Crystal record: Rh3AsP (I212121)

Rh3AsP was built from Rh3P2 (P-4m2) by replacing 50% of the P by As in an ordered pattern.

Method
The geometry is from r2SCAN (our DFT code, 500 eV cutoff) under symmetry constraints. Values from the hybrid HSE06 (our DFT code), PBEsol (our DFT code) and the machine-learned potential PET-MAD-S 1.6 follow a separate relaxation.

Computing times, on virtual CPUs of a shared AMD EPYC server
Method | k-points | One run
r2SCAN (our DFT code) | 7×7×7 | 1.8 min on 1 CPU
PBEsol (our DFT code) | 7×7×7 | 73 s on 1 CPU
SCAN (VASP) | 7×7×7 | not given
HSE06 (our DFT code) | 7×7×7 | 84 s on 8 CPUs
PET-MAD-S 1.6 | n/a | under 1 s on 1 CPU
PBEsol+DMFT (w2dynamics) | 8×8×8 | not given
One run is the wall time to compute the 10-atom cell from scratch, at fixed geometry with those k-points, plus any analysis of its bands, orbitals and charges, which differs between methods. DMFT's k-points and times are for primitive cells, which can have fewer atoms, and one run covers its bands and all the iterations of its loop.

The formation energy's elemental references include orthorhombic P. HSE06 tends to make a metal's bands too wide and its moments too large, so a GGA is often nearer to measurement. The density of states is a broadened average over interpolated bands, and can be 20% or more from the value at the Fermi level itself.

Structure
The crystal is orthorhombic (I212121). Its primitive cell in POSCAR format:
Rh3AsP
1.0
-3.4094 3.4094 0
-3.4046 -3.4046 0
3.407 -0.0024 6.3003
P As Rh
2 2 6
Direct
0.6161 0.1161 0.7322
0.3839 0.3839 0.2678
0.1291 0.6291 0.7582
0.8709 0.8709 0.2418
0 0.04 0
0.5 0.46 0
0.4334 0.9334 0.3669
0.9354 0.4354 0.3707
0.0646 0.0646 0.6293
0.5666 0.5666 0.6331

Properties
Method | Formation energy (eV/atom) | Volume per atom (Å³) | Bulk modulus (GPa) | Density of states within 0.4 eV of E_F (states/eV per atom)
r2SCAN | −0.620 | 14.63 | n/a | 0.50
HSE06 | −0.814 | 14.32 | 223 | 0.34
PBEsol | −0.591 | 14.36 | n/a | 0.54
PET-MAD-S 1.6 | −0.628 | 14.69 | 193 | n/a

It has no band gap in r2SCAN, and the states at the Fermi level are mainly Rh d. It has none in HSE06 either. Dynamical mean-field theory (PBEsol+DMFT in w2dynamics; U = 4.5 eV and J = 0.67 eV on Rh d; a static U of 2 eV on As p and 2 eV on P p) describes the paramagnet at 600 K. Such results depend on U and J, and some true Mott insulators stay metals. The paramagnet is a Fermi liquid. It has a mass enhancement of 1.1 and no large unscreened d moment.

Stability
At 0 K, r2SCAN finds it unstable, with imaginary vibration at the zone centre (down to 35i cm⁻¹).